Relaxed structures: Ga2AlP2As

One point defect at a time was put into Ga2AlP2As: Al vacancy; Ga vacancy (next to 4 P); P-on-As antisite. The perfect cell has 24 atoms. Its lattice was held, and the atoms relaxed.

Ga2AlP2As (P3m1), relaxed in PBE (GPAW):
{"group": "P3m1", "cell": {"a": 3.966, "c": 9.707}, "sites": [["Al", "1c", "2/3", "1/3", 0.6603], ["As", "1a", 0, 0, 0.7491], ["Ga", "1a", 0, 0, 0.0058], ["Ga", "1b", "1/3", "2/3", 0.3336], ["P", "1b", "1/3", "2/3", 0.0862], ["P", "1c", "2/3", "1/3", 0.4149]]}

A neutral Al vacancy in Ga2AlP2As (P3m1), 24-atom cell, relaxed in LDA (VASP):
{"group": "P3m1", "cell": {"a": 7.749, "c": 9.496}, "sites": [["Al", "3d", 0.0049, 0.5025, 0.337], ["As", "1c", "2/3", "1/3", 0.2471], ["As", "3d", 0.1472, 0.2943, 0.2576], ["Ga", "1b", "1/3", "2/3", 0.67], ["Ga", "1c", "2/3", "1/3", 0.9877], ["Ga", "3d", 0.1654, 0.3308, 0.9999], ["Ga", "3d", 0.3245, 0.1623, 0.6614], ["P", "1a", 0, 0, 0.5686], ["P", "1b", "1/3", "2/3", 0.9201], ["P", "3d", 0.3298, 0.1649, 0.9123], ["P", "3d", 0.5002, 0.0003, 0.5874]]}

A neutral Ga vacancy (next to 4 P) in Ga2AlP2As (P3m1), 24-atom cell, relaxed in LDA (VASP):
{"group": "P3m1", "cell": {"a": 7.749, "c": 9.496}, "sites": [["Al", "1c", "2/3", "1/3", 0.3385], ["Al", "3d", 0.1652, 0.3304, 0.3493], ["As", "1b", "1/3", "2/3", 0.2526], ["As", "3d", 0.3302, 0.1651, 0.2458], ["Ga", "1b", "1/3", "2/3", 0.9937], ["Ga", "3d", 0.0046, 0.5023, 0.6653], ["Ga", "3d", 0.3242, 0.1621, 0.986], ["P", "1a", 0, 0, 0.8889], ["P", "1c", "2/3", "1/3", 0.5882], ["P", "3d", 0.1582, 0.3163, 0.5969], ["P", "3d", 0.5003, 0.0006, 0.9137]]}

A neutral P-on-As antisite in Ga2AlP2As (P3m1), 24-atom cell, relaxed in LDA (VASP):
{"group": "P3m1", "cell": {"a": 7.749, "c": 9.496}, "sites": [["Al", "1b", "1/3", "2/3", 0.3402], ["Al", "3d", 0.3264, 0.1632, 0.3374], ["As", "3d", 0.5003, 0.0006, 0.2487], ["Ga", "1a", 0, 0, 0.9995], ["Ga", "1c", "2/3", "1/3", 0.6644], ["Ga", "3d", 0.1661, 0.3323, 0.6685], ["Ga", "3d", 0.5, 0.0001, 0.9929], ["P", "1a", 0, 0, 0.2487], ["P", "1b", "1/3", "2/3", 0.589], ["P", "1c", "2/3", "1/3", 0.9119], ["P", "3d", 0.166, 0.3319, 0.9154], ["P", "3d", 0.3319, 0.166, 0.5859]]}

A neutral P-on-As antisite in Ga2AlP2As (P3m1), 24-atom cell, relaxed in PBE (GPAW):
{"group": "P3m1", "cell": {"a": 7.933, "c": 9.707}, "sites": [["Al", "1c", "2/3", "1/3", 0.3398], ["Al", "3d", 0.1703, 0.3407, 0.3373], ["As", "3d", 0.3327, 0.1664, 0.2512], ["Ga", "1a", 0, 0, 0.6635], ["Ga", "1b", "1/3", "2/3", 0.0004], ["Ga", "3d", 0.001, 0.5005, 0.6674], ["Ga", "3d", 0.3333, 0.1666, 0.9942], ["P", "1a", 0, 0, 0.9119], ["P", "1b", "1/3", "2/3", 0.2514], ["P", "1c", "2/3", "1/3", 0.5864], ["P", "3d", 0.0014, 0.5007, 0.9153], ["P", "3d", 0.1674, 0.3348, 0.5834]]}
